Relaxed structures: VN

The crystal structure of VN was changed from rocksalt to WC type or P63mc. The composition was held, and the atoms and the lattice relaxed within each structure's symmetry.

VN (P63mc), relaxed in PBEsol (VASP):
{"group": "P6_3mc", "cell": {"a": 2.968, "c": 5.446}, "sites": [["N", "2b", "1/3", "2/3", 0.3624], ["V", "2b", "1/3", "2/3", 0.0226]]}
